Relaxed structures: MgSn2CdTe4

In MgSn2CdTe4, every Cd atom was replaced by Zn or Pb. Each began in the structure of MgSn2CdTe4, and the atoms and the lattice relaxed within its symmetry.

MgSn2CdTe4 (P2/m), relaxed in PBEsol (VASP):
{"group": "P2/m", "cell": {"a": 7.429, "b": 4.38, "c": 7.55, "beta": 109.69}, "sites": [["Cd", "1f", 0, 0.5, 0.5], ["Mg", "1a", 0, 0, 0], ["Sn", "1e", 0.5, 0.5, 0], ["Sn", "1g", 0.5, 0, 0.5], ["Te", "2m", 0.2328, 0, 0.7482], ["Te", "2n", 0.233, 0.5, 0.2408]]}

MgSn2CdTe4 (P2/m), relaxed in BEEF-vdW (VASP):
{"group": "P2/m", "cell": {"a": 7.679, "b": 4.478, "c": 7.744, "beta": 109.49}, "sites": [["Cd", "1f", 0, 0.5, 0.5], ["Mg", "1a", 0, 0, 0], ["Sn", "1e", 0.5, 0.5, 0], ["Sn", "1g", 0.5, 0, 0.5], ["Te", "2m", 0.2319, 0, 0.7497], ["Te", "2n", 0.2304, 0.5, 0.238]]}

MgSn2CdTe4 (P2/m), relaxed in HSE06 (VASP):
{"group": "P2/m", "cell": {"a": 7.559, "b": 4.371, "c": 7.654, "beta": 109.77}, "sites": [["Cd", "1f", 0, 0.5, 0.5], ["Mg", "1a", 0, 0, 0], ["Sn", "1e", 0.5, 0.5, 0], ["Sn", "1g", 0.5, 0, 0.5], ["Te", "2m", 0.2325, 0, 0.7477], ["Te", "2n", 0.2301, 0.5, 0.2389]]}

MgSn2CdTe4 (P2/m), relaxed in WC (SIESTA):
{"group": "P2/m", "cell": {"a": 7.443, "b": 4.388, "c": 7.585, "beta": 109.73}, "sites": [["Cd", "1f", 0, 0.5, 0.5], ["Mg", "1a", 0, 0, 0], ["Sn", "1e", 0.5, 0.5, 0], ["Sn", "1g", 0.5, 0, 0.5], ["Te", "2m", 0.2297, 0, 0.7455], ["Te", "2n", 0.2306, 0.5, 0.2414]]}

MgSn2ZnTe4 (P2/m), unstable to distortion according to a learned potential, relaxed in PBEsol (VASP):
{"group": "P2/m", "cell": {"a": 7.307, "b": 4.287, "c": 7.458, "beta": 109.16}, "sites": [["Mg", "1a", 0, 0, 0], ["Sn", "1e", 0.5, 0.5, 0], ["Sn", "1g", 0.5, 0, 0.5], ["Te", "2m", 0.2233, 0, 0.7372], ["Te", "2n", 0.2249, 0.5, 0.2471], ["Zn", "1f", 0, 0.5, 0.5]]}

MgSn2ZnTe4 (P2/m), unstable to distortion according to a learned potential, relaxed in BEEF-vdW (VASP):
{"group": "P2/m", "cell": {"a": 7.597, "b": 4.413, "c": 7.611, "beta": 109.36}, "sites": [["Mg", "1a", 0, 0, 0], ["Sn", "1e", 0.5, 0.5, 0], ["Sn", "1g", 0.5, 0, 0.5], ["Te", "2m", 0.2222, 0, 0.7395], ["Te", "2n", 0.225, 0.5, 0.2437], ["Zn", "1f", 0, 0.5, 0.5]]}

MgSn2ZnTe4 (P2/m), unstable to distortion according to a learned potential, relaxed in HSE06 (VASP):
{"group": "P2/m", "cell": {"a": 7.536, "b": 4.25, "c": 7.577, "beta": 110.36}, "sites": [["Mg", "1a", 0, 0, 0], ["Sn", "1e", 0.5, 0.5, 0], ["Sn", "1g", 0.5, 0, 0.5], ["Te", "2m", 0.2225, 0, 0.7335], ["Te", "2n", 0.2296, 0.5, 0.24], ["Zn", "1f", 0, 0.5, 0.5]]}

MgSn2ZnTe4 (P2/m), unstable to distortion according to a learned potential, relaxed in WC (SIESTA):
{"group": "P2/m", "cell": {"a": 7.376, "b": 4.292, "c": 7.473, "beta": 109.26}, "sites": [["Mg", "1a", 0, 0, 0], ["Sn", "1e", 0.5, 0.5, 0], ["Sn", "1g", 0.5, 0, 0.5], ["Te", "2m", 0.2203, 0, 0.7343], ["Te", "2n", 0.2229, 0.5, 0.2484], ["Zn", "1f", 0, 0.5, 0.5]]}

MgSn2PbTe4 (P2/m), relaxed in BEEF-vdW (VASP):
{"group": "P2/m", "cell": {"a": 7.842, "b": 4.541, "c": 7.888, "beta": 109.41}, "sites": [["Mg", "1a", 0, 0, 0], ["Pb", "1f", 0, 0.5, 0.5], ["Sn", "1e", 0.5, 0.5, 0], ["Sn", "1g", 0.5, 0, 0.5], ["Te", "2m", 0.2462, 0, 0.7637], ["Te", "2n", 0.2362, 0.5, 0.2312]]}

MgSn2PbTe4 (P2/m), relaxed in PBE0 (VASP):
{"group": "P2/m", "cell": {"a": 7.672, "b": 4.478, "c": 7.737, "beta": 109.54}, "sites": [["Mg", "1a", 0, 0, 0], ["Pb", "1f", 0, 0.5, 0.5], ["Sn", "1e", 0.5, 0.5, 0], ["Sn", "1g", 0.5, 0, 0.5], ["Te", "2m", 0.2469, 0, 0.7635], ["Te", "2n", 0.2384, 0.5, 0.2332]]}

MgSn2PbTe4 (P2/m), relaxed in HSE06 (VASP):
{"group": "P2/m", "cell": {"a": 7.69, "b": 4.476, "c": 7.749, "beta": 109.53}, "sites": [["Mg", "1a", 0, 0, 0], ["Pb", "1f", 0, 0.5, 0.5], ["Sn", "1e", 0.5, 0.5, 0], ["Sn", "1g", 0.5, 0, 0.5], ["Te", "2m", 0.247, 0, 0.7636], ["Te", "2n", 0.2388, 0.5, 0.2335]]}

MgSn2PbTe4 (P2/m), relaxed in WC (SIESTA):
{"group": "P2/m", "cell": {"a": 7.665, "b": 4.452, "c": 7.71, "beta": 109.5}, "sites": [["Mg", "1a", 0, 0, 0], ["Pb", "1f", 0, 0.5, 0.5], ["Sn", "1e", 0.5, 0.5, 0], ["Sn", "1g", 0.5, 0, 0.5], ["Te", "2m", 0.2477, 0, 0.7625], ["Te", "2n", 0.2388, 0.5, 0.2337]]}

MgSn2PbTe4 (P2/m), held on the lattice of MgSn2CdTe4, relaxed in PBEsol (VASP):
{"group": "P2/m", "cell": {"a": 7.43, "b": 4.38, "c": 7.553, "beta": 109.7}, "sites": [["Mg", "1a", 0, 0, 0], ["Pb", "1f", 0, 0.5, 0.5], ["Sn", "1e", 0.5, 0.5, 0], ["Sn", "1g", 0.5, 0, 0.5], ["Te", "2m", 0.248, 0, 0.7633], ["Te", "2n", 0.2391, 0.5, 0.2333]]}

MgSn2PbTe4 (P2/m), held on the lattice of MgSn2CdTe4, relaxed in BEEF-vdW (VASP):
{"group": "P2/m", "cell": {"a": 7.679, "b": 4.479, "c": 7.744, "beta": 109.49}, "sites": [["Mg", "1a", 0, 0, 0], ["Pb", "1f", 0, 0.5, 0.5], ["Sn", "1e", 0.5, 0.5, 0], ["Sn", "1g", 0.5, 0, 0.5], ["Te", "2m", 0.2462, 0, 0.7643], ["Te", "2n", 0.2363, 0.5, 0.231]]}

MgSn2PbTe4 (P2/m), held on the lattice of MgSn2CdTe4, relaxed in r2SCAN (GPAW):
{"group": "P2/m", "cell": {"a": 7.545, "b": 4.405, "c": 7.625, "beta": 109.58}, "sites": [["Mg", "1a", 0, 0, 0], ["Pb", "1f", 0, 0.5, 0.5], ["Sn", "1e", 0.5, 0.5, 0], ["Sn", "1g", 0.5, 0, 0.5], ["Te", "2m", 0.2478, 0, 0.7633], ["Te", "2n", 0.2389, 0.5, 0.2331]]}

MgSn2PbTe4 (P2/m), held on the lattice of MgSn2CdTe4, relaxed in HSE06 (VASP):
{"group": "P2/m", "cell": {"a": 7.559, "b": 4.372, "c": 7.652, "beta": 109.77}, "sites": [["Mg", "1a", 0, 0, 0], ["Pb", "1f", 0, 0.5, 0.5], ["Sn", "1e", 0.5, 0.5, 0], ["Sn", "1g", 0.5, 0, 0.5], ["Te", "2m", 0.2469, 0, 0.7643], ["Te", "2n", 0.2374, 0.5, 0.2322]]}

MgSn2PbTe4 (P2/m), held on the lattice of MgSn2CdTe4, relaxed in WC (SIESTA):
{"group": "P2/m", "cell": {"a": 7.445, "b": 4.387, "c": 7.585, "beta": 109.73}, "sites": [["Mg", "1a", 0, 0, 0], ["Pb", "1f", 0, 0.5, 0.5], ["Sn", "1e", 0.5, 0.5, 0], ["Sn", "1g", 0.5, 0, 0.5], ["Te", "2m", 0.2474, 0, 0.763], ["Te", "2n", 0.2384, 0.5, 0.233]]}
